Relaxed structures: Ca2SnO4

In Ca2SnO4, one Ca atom in 8 was replaced by Sr, Ag or Bi. All runs used one cell of 28 atoms, in which the atoms and the lattice relaxed.

Sr substituting for Ca in Ca2SnO4 (Pbam), 1 in 8, relaxed in r2SCAN:
28
Lattice="0 0 6.5598 5.7882 0.0042 3.2799 0.007 9.7717 0" pbc="T T T"
Sn 2.906 4.912 1.646
O 0.791 7.884 1.643
O 2.171 3.016 1.687
O 1.307 0.461 3.28
Ca 3.291 1.729 3.28
Ca 0.418 3.089 3.28
O 4.194 4.51 3.28
O 1.575 5.371 3.28
Ca 5.375 6.709 3.28
Ca 2.482 7.985 3.28
O 4.484 9.278 3.28
O 2.171 3.016 4.873
Sn 2.906 4.912 4.914
O 3.682 6.789 4.921
O 0.791 7.884 4.917
Sn 5.785 9.751 4.926
O 4.972 1.836 4.961
O 1.299 0.46 6.56
Ca 3.295 1.761 6.56
Sr 0.397 3.149 6.56
O 4.22 4.427 6.56
O 1.623 5.418 6.56
Ca 5.378 6.669 6.56
Ca 2.489 7.985 6.56
O 4.487 9.261 6.56
O 4.972 1.836 8.159
O 3.682 6.789 8.199
Sn 5.785 9.751 8.194

Sr substituting for Ca in Ca2SnO4 (Pbam), 1 in 8, relaxed in PBEsol:
28
Lattice="0 0 6.5558 5.7709 0.0038 3.2779 0.0064 9.7211 0" pbc="T T T"
Sn 2.896 4.886 1.645
O 0.791 7.827 1.642
O 2.159 2.983 1.686
O 1.315 0.46 3.278
Ca 3.285 1.721 3.278
Ca 0.42 3.074 3.278
O 4.194 4.484 3.278
O 1.559 5.343 3.278
Ca 5.354 6.675 3.278
Ca 2.47 7.944 3.278
O 4.459 9.23 3.278
O 2.159 2.983 4.87
Sn 2.896 4.886 4.911
O 3.674 6.77 4.918
O 0.791 7.827 4.914
Sn 5.768 9.701 4.923
O 4.955 1.844 4.958
O 1.307 0.459 6.556
Ca 3.291 1.75 6.556
Sr 0.403 3.131 6.556
O 4.217 4.402 6.556
O 1.606 5.394 6.556
Ca 5.357 6.634 6.556
Ca 2.476 7.942 6.556
O 4.461 9.213 6.556
O 4.955 1.844 8.154
O 3.674 6.77 8.194
Sn 5.768 9.701 8.189

Ag substituting for Ca in Ca2SnO4 (Pbam), 1 in 8, spin-polarized, relaxed in r2SCAN:
28
Lattice="0 0 6.4753 5.7387 -0.0221 3.2377 -0.0374 9.8021 0" pbc="T T T"
O 2.036 3.022 1.583
Sn 2.819 4.924 1.611
O 0.741 7.904 1.631
Sn -0.015 9.786 1.618
O 1.33 0.473 3.238
Ca 3.295 1.843 3.238
Ca 0.35 3.196 3.238
O 4.049 4.373 3.238
O 1.498 5.364 3.238
Ca 5.328 6.571 3.238
Ca 2.466 8.043 3.238
O 4.402 9.374 3.238
O 3.639 6.787 4.835
O 0.741 7.904 4.845
O 4.975 1.869 4.858
O 2.036 3.022 4.892
Sn 2.819 4.924 4.864
Sn -0.015 9.786 4.857
O 1.36 0.363 6.475
Ca 3.235 1.767 6.475
Ag 0.464 2.881 6.475
O 4.126 4.417 6.475
O 1.603 5.49 6.475
Ca 5.311 6.663 6.475
Ca 2.434 7.984 6.475
O 4.4 9.355 6.475
O 4.975 1.869 8.093
O 3.639 6.787 8.116

Ag substituting for Ca in Ca2SnO4 (Pbam), 1 in 8, spin-polarized, relaxed in PBEsol:
28
Lattice="0 0 6.471 5.7208 -0.0234 3.2355 -0.0396 9.7597 0" pbc="T T T"
O 2.024 2.995 1.583
Sn 2.808 4.903 1.61
O 0.741 7.853 1.63
Sn -0.016 9.743 1.617
O 1.339 0.471 3.235
Ca 3.291 1.834 3.235
Ca 0.351 3.183 3.235
O 4.046 4.348 3.235
O 1.481 5.343 3.235
Ca 5.306 6.542 3.235
Ca 2.453 8.007 3.235
O 4.375 9.334 3.235
O 3.631 6.773 4.831
O 0.741 7.853 4.841
O 4.954 1.874 4.857
O 2.024 2.995 4.888
Sn 2.808 4.903 4.861
Sn -0.016 9.743 4.854
O 1.371 0.354 6.471
Ca 3.223 1.764 6.471
Ag 0.461 2.864 6.471
O 4.122 4.396 6.471
O 1.588 5.476 6.471
Ca 5.289 6.633 6.471
Ca 2.421 7.947 6.471
O 4.373 9.314 6.471
O 4.954 1.874 8.085
O 3.631 6.773 8.111

Bi substituting for Ca in Ca2SnO4 (Pbam), 1 in 8, relaxed in r2SCAN:
28
Lattice="0 0 6.6088 5.7987 0.0083 3.3044 0.014 9.7644 0" pbc="T T T"
O 2.144 2.977 1.68
O 0.81 7.863 1.65
O 1.288 0.457 3.304
Ca 3.253 1.692 3.304
Ca 0.423 3.149 3.304
O 4.212 4.44 3.304
O 1.603 5.341 3.304
Ca 5.401 6.69 3.304
Ca 2.497 7.976 3.304
O 4.494 9.308 3.304
O 5.005 1.901 4.948
O 2.144 2.977 4.929
Sn 2.916 4.912 4.961
O 3.715 6.798 4.96
O 0.81 7.863 4.959
Sn 5.804 9.739 4.963
O 1.294 0.493 6.609
Ca 3.324 1.779 6.609
Bi 0.377 3.102 6.609
O 4.22 4.412 6.609
O 1.617 5.379 6.609
Ca 5.406 6.641 6.609
Ca 2.513 8.003 6.609
O 4.478 9.346 6.609
O 5.005 1.901 8.27
Sn 2.916 4.912 8.257
O 3.715 6.798 8.258
Sn 5.804 9.739 8.255

Bi substituting for Ca in Ca2SnO4 (Pbam), 1 in 8, relaxed in PBEsol:
28
Lattice="0 0 6.6125 5.7785 0.0065 3.3063 0.0112 9.7186 0" pbc="T T T"
O 0.812 7.808 1.648
O 2.131 2.944 1.684
O 1.298 0.45 3.306
Ca 3.251 1.684 3.306
Ca 0.425 3.131 3.306
O 4.214 4.425 3.306
O 1.583 5.314 3.306
Ca 5.374 6.658 3.306
Ca 2.482 7.939 3.306
O 4.462 9.265 3.306
O 2.131 2.944 4.928
O 4.979 1.906 4.96
Sn 2.906 4.89 4.963
O 3.703 6.785 4.965
O 0.812 7.808 4.965
Sn 5.778 9.69 4.967
O 1.295 0.508 6.613
Ca 3.32 1.772 6.613
Bi 0.395 3.072 6.613
O 4.215 4.392 6.613
O 1.588 5.34 6.613
Ca 5.381 6.611 6.613
Ca 2.498 7.968 6.613
O 4.444 9.301 6.613
O 4.979 1.906 8.265
Sn 2.906 4.89 8.262
O 3.703 6.785 8.26
Sn 5.778 9.69 8.258
